CrRe2MoO12 (P4mm)

This crystal was modelled from W3MoO12 (P4mm; itself made from WO3 by substitution) by replacing 66.7% of the W by Re in an ordered pattern, then replacing W by Cr.

We optimised the atoms and lattice with plane-wave PBEsol in VASP, keeping the symmetry. For comparison we relaxed it with the machine-learned potential SevenNet-0.

Computing times, on virtual CPUs of a shared server
Method | k-points | One run
PBEsol (VASP) | 7×7×5 | 4.3 min on 4 CPUs
r2SCAN (VASP) | 7×7×5 | 8.6 min on 4 CPUs
SevenNet-0 | n/a | under 1 s on 1 CPU
One run is the wall time to compute the 16-atom cell from scratch, at fixed geometry with those k-points, plus any analysis of its bands, orbitals and charges, which differs between methods.

A machine-learned potential finds that this structure, once disturbed, distorts and gains at least 16 meV per atom. The density of states is a broadened average over interpolated bands, and can be 20% or more from the value at the Fermi level itself. The properties listed below are for a state with no moment on Cr.

The crystal is tetragonal, P4mm (No. 99), with a = 5.242 Å, c = 7.614 Å. Its sites are O 1b (1/2, 1/2, 0.243), 1a (0, 0, 0.248), 4d (0.247, 0.247, 0.002), 1b (1/2, 1/2, 0.744), 1a (0, 0, 0.755), 4d (0.248, 0.248, 0.498); Mo 1b (1/2, 1/2, 0.476); Cr 1a (0, 0, 0.030); Re 1b (1/2, 1/2, 0.980), 1a (0, 0, 0.525).

Method | Formation energy (eV/atom) | Volume per atom (Å³) | Density of states within 0.4 eV of E_F (states/eV per atom)
PBEsol | −1.694 | 13.07 | 0.23
SevenNet-0 | n/a | 14.02 | n/a

It has no band gap in PBEsol, and the states at the Fermi level are mainly Cr d, O p and Re d.

At 0 K, SevenNet-0 finds it unstable, with imaginary vibration at the zone centre (down to 109i cm⁻¹).